Relaxed structures: TiNb3Al2C2

Biaxial strain was applied to TiNb3Al2C2 in the (0001) plane. Positive strain is tensile. The atoms and the rest of the lattice relaxed, so that the only stress is the imposed one.

TiNb3Al2C2 (P3m1), -1.2% biaxial strain in the (0001) plane, relaxed in PBEsol (GPAW):
{"group": "P3m1", "cell": {"a": 3.032, "c": 13.961}, "sites": [["Al", "1a", 0, 0, 0.7509], ["Al", "1c", "2/3", "1/3", 0.2476], ["C", "1b", "1/3", "2/3", 0.0044], ["C", "1b", "1/3", "2/3", 0.4993], ["Nb", "1a", 0, 0, 0.4097], ["Nb", "1c", "2/3", "1/3", 0.5891], ["Nb", "1c", "2/3", "1/3", 0.913], ["Ti", "1a", 0, 0, 0.0859]]}

TiNb3Al2C2 (P3m1), +1.2% biaxial strain in the (0001) plane, relaxed in PBEsol (GPAW):
{"group": "P3m1", "cell": {"a": 3.106, "c": 13.724}, "sites": [["Al", "1a", 0, 0, 0.7507], ["Al", "1c", "2/3", "1/3", 0.2479], ["C", "1b", "1/3", "2/3", 0.0041], ["C", "1b", "1/3", "2/3", 0.4994], ["Nb", "1a", 0, 0, 0.411], ["Nb", "1c", "2/3", "1/3", 0.5881], ["Nb", "1c", "2/3", "1/3", 0.9131], ["Ti", "1a", 0, 0, 0.0857]]}

TiNb3Al2C2 (P3m1), +2.4% biaxial strain in the (0001) plane, relaxed in PBEsol (GPAW):
{"group": "P3m1", "cell": {"a": 3.143, "c": 13.598}, "sites": [["Al", "1a", 0, 0, 0.7506], ["Al", "1c", "2/3", "1/3", 0.248], ["C", "1b", "1/3", "2/3", 0.0039], ["C", "1b", "1/3", "2/3", 0.4995], ["Nb", "1a", 0, 0, 0.4114], ["Nb", "1c", "2/3", "1/3", 0.5878], ["Nb", "1c", "2/3", "1/3", 0.9133], ["Ti", "1a", 0, 0, 0.0855]]}

TiNb3Al2C2 (P3m1), +2.4% biaxial strain in the (0001) plane, other dimensions held, relaxed in PBEsol (GPAW):
{"group": "P3m1", "cell": {"a": 3.143, "c": 13.846}, "sites": [["Al", "1a", 0, 0, 0.7505], ["Al", "1c", "2/3", "1/3", 0.2486], ["C", "1b", "1/3", "2/3", 0.0036], ["C", "1b", "1/3", "2/3", 0.4996], ["Nb", "1a", 0, 0, 0.4125], ["Nb", "1c", "2/3", "1/3", 0.5872], ["Nb", "1c", "2/3", "1/3", 0.9137], ["Ti", "1a", 0, 0, 0.0844]]}
